ZnSc2TiO6 (R3)

ZnSc2TiO6 was derived from MgSc2TiO6 (R3; itself made from BiFeO3 by substitution) by replacing Mg by Zn.

How was it computed?
We optimised the atoms and lattice with plane-wave LDA in VASP, keeping the symmetry. We then ran the hybrid HSE06 (VASP) on the result. For comparison we relaxed it with the machine-learned potential MACE-MPA-0.

Computing times, on virtual CPUs of a shared server
Method | k-points | One run
LDA (VASP) | 6×6×6 | 2.8 min on 1 CPU
HSE06 (VASP) | 3×3×3 | 13 min on 2 CPUs
MACE-MPA-0 | n/a | under 1 s on 1 CPU
One run is the wall time to compute the 10-atom cell from scratch, at fixed geometry with those k-points, plus any analysis of its bands, orbitals and charges, which differs between methods.

The HSE06 k-mesh misses a band edge, which was reached by a step of 0.20 eV along the LDA bands. In LDA, the valence edge lies off the points of symmetry and was only roughly located, which at times puts the hole mass 10% or more off.

Where are the atoms?
data_ZnSc2TiO6
_symmetry_space_group_name_H-M 'R3'
_symmetry_Int_Tables_number 146
_cell_length_a 5.165
_cell_length_b 5.165
_cell_length_c 13.83
_cell_angle_alpha 90
_cell_angle_beta 90
_cell_angle_gamma 120
loop_
_atom_site_label
_atom_site_fract_x
_atom_site_fract_y
_atom_site_fract_z
O1 0.6638 0.0406 0.2193
O2 0.0329 0.3399 0.0477
Zn1 0 0 0.5001
Sc1 0 0 0.7783
Sc2 0 0 0.2793
Ti1 0 0 0.9875

Sc has 6 O at 2.03 to 2.15 Å; Ti has 6 O at 1.87 to 2.06 Å; Zn has 6 O at 1.97 to 2.31 Å.

What does the calculation predict?
Property | Method and value
Band gap (eV) | LDA gives 3.16, HSE06 gives 4.93
Formation energy (eV/atom) | LDA gives −3.351, MACE-MPA-0 gives −3.102
Volume per atom (Å³) | LDA gives 10.65, MACE-MPA-0 gives 11.43
Bulk modulus (GPa) | MACE-MPA-0 gives 111
Harmonic-mean electron mass (m_e) | LDA gives 1.809
Harmonic-mean hole mass (m_e) | LDA gives 1.57

In LDA the gap is indirect; the valence edge is mainly O p; the conduction edge is mainly Ti d.

What is known of its stability?
At 0 K, MACE-MPA-0 finds no imaginary vibration in a supercell of 80 atoms.